Relaxed structures: Zn5S3Se2

One point defect at a time was put into Zn5S3Se2: S-on-Se antisite (site 1 of 2); Se interstitial. The perfect cell has 30 atoms. Its lattice was held, and the atoms relaxed.

Zn5S3Se2 (Cm), relaxed in PBE (VASP):
{"group": "Cm", "cell": {"a": 6.808, "b": 3.931, "c": 16.248, "beta": 98.03}, "sites": [["S", "2a", 0.0806, 0, 0.2432], ["S", "2a", 0.183, 0.5, 0.0494], ["S", "2a", 0.4521, 0.5, 0.8563], ["Se", "2a", 0.2188, 0, 0.656], ["Se", "2a", 0.4822, 0, 0.4458], ["Zn", "2a", 0.001, 0, 0.0031], ["Zn", "2a", 0.0335, 0.5, 0.5998], ["Zn", "2a", 0.1302, 0, 0.3894], ["Zn", "2a", 0.2316, 0.5, 0.1966], ["Zn", "2a", 0.2702, 0, 0.8103]]}

A neutral S-on-Se antisite (site 1 of 2) in Zn5S3Se2 (Cm), 30-atom cell, relaxed in PBE (VASP):
30
Lattice="-5.8962 -3.4042 0 0 -6.8084 0 1.9654 1.1347 16.0883" pbc="T T T"
S -3.925 -6.805 2.319
S -1.969 -3.402 2.319
S 0.001 -0.004 2.319
Zn -3.937 -9.073 3.07
Zn -1.957 -5.669 3.072
Zn 0.001 -2.277 3.07
Se -3.944 -9.067 5.561
Se -1.947 -5.663 5.563
Se 0.002 -2.286 5.561
Zn -3.928 -4.537 6.445
Zn -1.963 -1.133 6.445
Zn 0.004 -4.537 6.544
Se -3.932 -4.539 8.922
S 0 -4.539 8.928
Se -1.966 -1.135 8.922
Zn -3.996 -9.041 9.783
Zn -1.901 -5.637 9.781
Zn -0.001 -2.345 9.783
S -3.942 -9.075 12.147
S -1.961 -5.671 12.146
S -0.003 -2.281 12.147
Zn -3.933 -6.809 12.908
Zn -1.972 -3.406 12.906
Zn -0.005 -0.005 12.906
S -3.929 -6.807 15.283
S -1.967 -3.403 15.28
S 0 -0.002 15.28
Zn -1.962 -5.672 16.037
Zn -3.931 -2.27 16.037
Zn 0 -2.269 16.037

A neutral Se interstitial in Zn5S3Se2 (Cm), 30-atom cell, relaxed in PBE (VASP):
31
Lattice="-5.8962 -3.4042 0 0 -6.8084 0 1.9654 1.1347 16.0883" pbc="T T T"
Zn -5.857 -3.484 0.111
Zn -2.039 -3.491 0.12
S -3.915 -6.81 2.174
S -1.981 -3.442 2.428
S 0.027 -0.021 2.421
Zn -3.916 -9.02 3.011
Zn -1.993 -5.735 3.046
Zn 0.042 -2.321 2.991
Se -3.884 -9.019 5.468
Se -1.945 -5.674 5.527
Se 0.014 -2.245 5.454
Zn -3.933 -4.486 6.277
Zn 0.045 -4.5 6.307
Zn -1.924 -1.136 6.417
Se -3.944 -4.443 8.732
Se 0.113 -4.428 8.759
Se -1.9 -1.156 8.895
Zn -1.87 -5.617 9.377
Zn -3.932 -9.029 9.753
Zn 0.112 -2.227 9.815
Se -2.541 -4.995 11.609
S -4.084 -8.994 12.114
S 0.07 -2.305 12.165
Zn -2.008 -2.973 12.939
Zn 0.343 -0.226 13.131
Zn -4.22 -7.009 13.236
S -1.875 -6.366 13.203
S -1.984 -3.365 15.261
S 1.827 -3.514 15.532
S 0.14 -0.145 15.478
Zn -1.951 -5.722 15.775
